Relaxed structures: ZrN

Superlattices of ZrN and TiN were built with (001) interfaces. Each has n planes of Zr and then n of Ti, and n was varied. Each stands free: its atoms and lattice relaxed, so the two kinds of layer share one in-plane lattice. The two pure crystals are given unstrained, in the same structure.

ZrTiN2 (P4/mmm), 1 + 1 superlattice, relaxed in PBEsol:
{"group": "P4/mmm", "cell": {"a": 3.12, "c": 4.394}, "sites": [["N", "1a", 0, 0, 0], ["N", "1d", 0.5, 0.5, 0.5], ["Ti", "1c", 0.5, 0.5, 0], ["Zr", "1b", 0, 0, 0.5]]}

ZrTiN2 (P4/mmm), 1 + 1 superlattice, relaxed in r2SCAN:
{"group": "P4/mmm", "cell": {"a": 3.142, "c": 4.425}, "sites": [["N", "1a", 0, 0, 0], ["N", "1d", 0.5, 0.5, 0.5], ["Ti", "1c", 0.5, 0.5, 0], ["Zr", "1b", 0, 0, 0.5]]}

ZrTiN2 (P4/nmm), 2 + 2 superlattice, relaxed in PBEsol:
{"group": "P4/nmm", "origin": 2, "cell": {"a": 3.123, "c": 8.756}, "sites": [["N", "2c", 0.25, 0.25, 0.1167], ["N", "2c", 0.25, 0.25, 0.6326], ["Ti", "2c", 0.25, 0.25, 0.8843], ["Zr", "2c", 0.25, 0.25, 0.3656]]}
